Relaxed structures: Ca5Mg

In Ca5Mg, every Ca atom was replaced by Sr or Ba. Each began in the structure of Ca5Mg, and the atoms and the lattice relaxed within its symmetry.

Ca5Mg (P-62m), relaxed in PBEsol (our DFT code):
{"group": "P-62m", "cell": {"a": 6.481, "c": 6.091}, "sites": [["Ca", "2c", "1/3", "2/3", 0], ["Ca", "3g", 0, 0.6777, 0.5], ["Mg", "1a", 0, 0, 0]]}

Ca5Mg (P-62m), relaxed in mBEEF (VASP):
{"group": "P-62m", "cell": {"a": 6.72, "c": 6.213}, "sites": [["Ca", "2c", "1/3", "2/3", 0], ["Ca", "3g", 0, 0.6815, 0.5], ["Mg", "1a", 0, 0, 0]]}

Sr5Mg (P-62m), relaxed in PBEsol (our DFT code):
{"group": "P-62m", "cell": {"a": 6.981, "c": 6.538}, "sites": [["Mg", "1a", 0, 0, 0], ["Sr", "2c", "1/3", "2/3", 0], ["Sr", "3g", 0, 0.6805, 0.5]]}

Sr5Mg (P-62m), relaxed in mBEEF (VASP):
{"group": "P-62m", "cell": {"a": 7.256, "c": 6.694}, "sites": [["Mg", "1a", 0, 0, 0], ["Sr", "2c", "1/3", "2/3", 0], ["Sr", "3g", 0, 0.684, 0.5]]}

Ba5Mg (P-62m), relaxed in mBEEF (VASP):
{"group": "P-62m", "cell": {"a": 7.542, "c": 6.871}, "sites": [["Ba", "2c", "1/3", "2/3", 0], ["Ba", "3g", 0, 0.6905, 0.5], ["Mg", "1a", 0, 0, 0]]}

Sr5Mg (P-62m), held on the lattice of Ca5Mg, relaxed in PBEsol (our DFT code):
{"group": "P-62m", "cell": {"a": 6.481, "c": 6.091}, "sites": [["Mg", "1a", 0, 0, 0], ["Sr", "2c", "1/3", "2/3", 0], ["Sr", "3g", 0, 0.681, 0.5]]}

Sr5Mg (P-62m), held on the lattice of Ca5Mg, relaxed in r2SCAN (our DFT code):
{"group": "P-62m", "cell": {"a": 6.608, "c": 6.184}, "sites": [["Mg", "1a", 0, 0, 0], ["Sr", "2c", "1/3", "2/3", 0], ["Sr", "3g", 0, 0.6842, 0.5]]}

Sr5Mg (P-62m), held on the lattice of Ca5Mg, relaxed in mBEEF (VASP):
{"group": "P-62m", "cell": {"a": 6.718, "c": 6.214}, "sites": [["Mg", "1a", 0, 0, 0], ["Sr", "2c", "1/3", "2/3", 0], ["Sr", "3g", 0, 0.6848, 0.5]]}
